Ru2BC3 (Fmm2)

Ru2BC3 was derived from RuB2 (Pmmn) by replacing 75% of the B by C in an ordered pattern.

Method
Structure relaxed by PBEsol in our DFT code. Relaxed separately: r2SCAN (our DFT code).

Computing times, on virtual CPUs of a shared AMD EPYC server
Method | k-points | One run
PBEsol (our DFT code) | 7×7×7 | 36 s on 1 CPU
r2SCAN (our DFT code) | 7×7×7 | 35 s on 1 CPU
RPA@r2SCAN (VASP) | n/a | not given
One run is the wall time to compute the 12-atom cell from scratch, at fixed geometry with those k-points, plus any analysis of its bands, orbitals and charges, which differs between methods. The RPA's time for a cell covers about twenty starts of its program, on the primitive cell and several k-meshes, which count as one run.

The formation energy's elemental references include diamond-cubic C. The density of states is a broadened average over interpolated bands, and can be 20% or more from the value at the Fermi level itself.

Structure
The crystal is orthorhombic (Fmm2). Its primitive cell in fractional coordinates:
a, b, c = 5.01, 5.01, 5.341 Å; α, β, γ = 75.06°, 104.94°, 63.24°
C 0.3184 0.1808 0.6592
C 0.84 0.6592 0.6592
C 0.1601 0.3314 0.8286
C 0.1592 0.34 0.3408
C 0.6808 0.8184 0.3408
C 0.8314 0.6601 0.1714
B 0.6721 0.8441 0.828
B 0.3441 0.1721 0.172
Ru 0.4885 0.4858 0.5
Ru 0.9858 0.9885 0.5
Ru 0.5059 0.5136 0.9923
Ru 0.0136 0.0059 0.0077

Stability
At 0 K, PBEsol finds no imaginary vibration at the zone centre. In PBEsol it is unstable against its elements. The RPA's numerical error is about 5 meV per atom in a crystal with a clear gap and 15 in one without, or at times three times that, so it doesn't resolve smaller differences. In RPA@r2SCAN (VASP), at the PBEsol geometry and so with some strain energy, this crystal's formation energy from the elements is 0.409 eV/atom.

Properties
Property | PBEsol | r2SCAN
Formation energy (eV/atom) | 0.388 | 0.365
Volume per atom (Å³) | 8.68 | 8.98
Bulk modulus (GPa) | 289 | 239
Density of states within 0.4 eV of E_F (states/eV per atom) | 0.56 | 0.52
Shear modulus (GPa) | 130 | 124
Debye temperature from elasticity (K) | 655 | 641

It has no band gap in PBEsol, and the states at the Fermi level are mainly Ru d. The machine-learned potential MACE-MPA-0 has no result, as it relaxes the crystal to another structure.